Relaxed structures: HfTa5Mo4

Films of HfTa5Mo4 with (101) faces were cut to different thicknesses. Each has the bulk's composition, and bare surfaces. Indices refer to the conventional cell of the ordered crystal (P4/mmm). On the cubic axes of the simpler crystal in which Mo and Hf aren't told apart, (101) is of the type {510}. The in-plane lattice was held at the bulk's, and all atoms relaxed.

The (101) surface of HfTa5Mo4 (P4/mmm), 6.3 Å film, relaxed in r2SCAN:
20
Lattice="16.8337 0 0 0 3.2375 0 0 0 18.6962" pbc="T T F"
Ta 1.677 1.619 6.56
Mo 9.737 0 6.796
Ta 4.666 1.619 7.309
Hf 16.178 0 7.38
Mo 13.208 0 7.514
Ta 7.928 1.619 7.777
Mo 2.692 0 8.28
Ta 11.023 1.619 8.42
Mo 5.9 0 8.956
Ta 14.278 1.619 9.209
Ta 0.691 1.619 9.487
Mo 9.068 0 9.741
Ta 3.945 1.619 10.276
Mo 12.276 0 10.416
Ta 7.04 1.619 10.919
Mo 1.76 0 11.182
Hf 15.624 0 11.316
Ta 10.302 1.619 11.387
Mo 5.231 0 11.9
Ta 13.291 1.619 12.136

The (101) surface of HfTa5Mo4 (P4/mmm), 6.3 Å film, relaxed in PBEsol:
20
Lattice="16.7163 0 0 0 3.2126 0 0 0 18.6962" pbc="T T F"
Ta 1.666 1.606 6.569
Mo 9.667 0 6.818
Ta 4.633 1.606 7.314
Hf 16.058 0 7.385
Mo 13.127 0 7.531
Ta 7.862 1.606 7.781
Mo 2.664 0 8.289
Ta 10.966 1.606 8.428
Mo 5.855 0 8.967
Ta 14.201 1.606 9.225
Ta 0.663 1.606 9.471
Mo 9.009 0 9.729
Ta 3.898 1.606 10.268
Mo 12.2 0 10.407
Ta 7.002 1.606 10.915
Mo 1.737 0 11.165
Hf 15.522 0 11.312
Ta 10.231 1.606 11.383
Mo 5.197 0 11.878
Ta 13.198 1.606 12.127

The (101) surface of HfTa5Mo4 (P4/mmm), 9.5 Å film, relaxed in r2SCAN:
30
Lattice="16.8337 0 0 0 3.2375 0 0 0 21.8489" pbc="T T F"
Ta 1.766 1.619 6.614
Mo 9.761 0 6.753
Ta 4.723 1.619 7.317
Mo 13.009 0 7.381
Hf 16.347 0 7.508
Ta 7.952 1.619 7.769
Mo 2.767 0 8.369
Ta 11.007 1.619 8.483
Mo 5.958 0 8.959
Ta 14.139 1.619 8.959
Ta 0.882 1.619 9.579
Mo 9.096 0 9.705
Mo 12.302 0 10.333
Ta 4.039 1.619 10.273
Hf 15.59 0 10.924
Ta 7.173 1.619 10.924
Mo 2.045 0 11.516
Ta 10.307 1.619 11.576
Mo 5.251 0 12.144
Ta 13.465 1.619 12.269
Mo 8.389 0 12.89
Ta 0.208 1.619 12.89
Ta 3.34 1.619 13.366
Mo 11.58 0 13.48
Ta 6.395 1.619 14.08
Hf 14.833 0 14.34
Mo 1.338 0 14.467
Ta 9.624 1.619 14.532
Mo 4.586 0 15.096
Ta 12.581 1.619 15.235

The (101) surface of HfTa5Mo4 (P4/mmm), 9.5 Å film, relaxed in PBEsol:
30
Lattice="16.7163 0 0 0 3.2126 0 0 0 21.8489" pbc="T T F"
Ta 1.758 1.606 6.631
Mo 9.704 0 6.785
Ta 4.689 1.606 7.32
Mo 12.903 0 7.407
Hf 16.231 0 7.518
Ta 7.883 1.606 7.784
Mo 2.741 0 8.39
Ta 10.934 1.606 8.509
Mo 5.916 0 8.973
Ta 14.063 1.606 8.972
Ta 0.859 1.606 9.578
Mo 9.033 0 9.709
Mo 12.227 0 10.343
Ta 4.007 1.606 10.267
Hf 15.482 0 10.924
Ta 7.123 1.606 10.924
Mo 2.02 0 11.506
Ta 10.24 1.606 11.582
Mo 5.213 0 12.139
Ta 13.388 1.606 12.271
Mo 8.331 0 12.876
Ta 0.184 1.606 12.876
Ta 3.313 1.606 13.34
Mo 11.505 0 13.459
Ta 6.364 1.606 14.065
Hf 14.732 0 14.331
Mo 1.343 0 14.442
Ta 9.558 1.606 14.529
Mo 4.542 0 15.063
Ta 12.489 1.606 15.218

The (101) surface of HfTa5Mo4 (P4/mmm), 12.6 Å film, relaxed in r2SCAN:
40
Lattice="16.8337 0 0 0 3.2375 0 0 0 25.0017" pbc="T T F"
Ta 1.8 1.619 6.612
Mo 9.827 0 6.753
Mo 12.964 0 7.323
Ta 4.764 1.619 7.327
Hf 16.382 0 7.486
Ta 7.994 1.619 7.752
Mo 2.822 0 8.359
Ta 11.02 1.619 8.503
Ta 14.133 1.619 8.869
Mo 6.004 0 8.96
Ta 0.925 1.619 9.561
Mo 9.128 0 9.701
Mo 12.307 0 10.332
Ta 4.062 1.619 10.299
Hf 15.62 0 10.847
Ta 7.206 1.619 10.933
Mo 2.088 0 11.513
Ta 10.331 1.619 11.632
Mo 5.294 0 12.152
Ta 13.43 1.619 12.197
Mo 8.431 0 12.849
Ta 0.295 1.619 12.805
Ta 3.394 1.619 13.37
Mo 11.637 0 13.488
Ta 6.519 1.619 14.069
Hf 14.939 0 14.155
Mo 1.418 0 14.669
Ta 9.663 1.619 14.703
Mo 4.597 0 15.301
Ta 12.8 1.619 15.441
Mo 7.721 0 16.042
Ta 16.426 1.619 16.132
Ta 2.705 1.619 16.499
Mo 10.903 0 16.643
Ta 5.731 1.619 17.249
Hf 14.177 0 17.516
Mo 0.761 0 17.679
Ta 8.961 1.619 17.674
Mo 3.898 0 18.248
Ta 11.925 1.619 18.39

The (101) surface of HfTa5Mo4 (P4/mmm), 12.6 Å film, relaxed in PBEsol:
40
Lattice="16.7163 0 0 0 3.2126 0 0 0 25.0017" pbc="T T F"
Ta 1.778 1.606 6.652
Mo 9.727 0 6.79
Ta 4.715 1.606 7.343
Mo 12.875 0 7.377
Hf 16.248 0 7.519
Ta 7.901 1.606 7.779
Mo 2.781 0 8.398
Ta 10.934 1.606 8.518
Ta 14.053 1.606 8.919
Mo 5.944 0 8.989
Ta 0.894 1.606 9.582
Mo 9.053 0 9.715
Mo 12.212 0 10.347
Ta 4.02 1.606 10.311
Hf 15.501 0 10.874
Ta 7.146 1.606 10.94
Mo 2.065 0 11.527
Ta 10.258 1.606 11.632
Mo 5.254 0 12.162
Ta 13.351 1.606 12.201
Mo 8.375 0 12.84
Ta 0.278 1.606 12.8
Ta 3.371 1.606 13.37
Mo 11.565 0 13.475
Hf 14.845 0 14.128
Ta 6.484 1.606 14.061
Mo 1.418 0 14.655
Ta 9.61 1.606 14.691
Mo 4.577 0 15.287
Ta 12.735 1.606 15.42
Mo 7.686 0 16.012
Ta 16.293 1.606 16.083
Ta 2.695 1.606 16.483
Mo 10.849 0 16.604
Ta 5.728 1.606 17.222
Hf 14.097 0 17.482
Mo 0.754 0 17.625
Ta 8.915 1.606 17.659
Mo 3.902 0 18.212
Ta 11.852 1.606 18.35
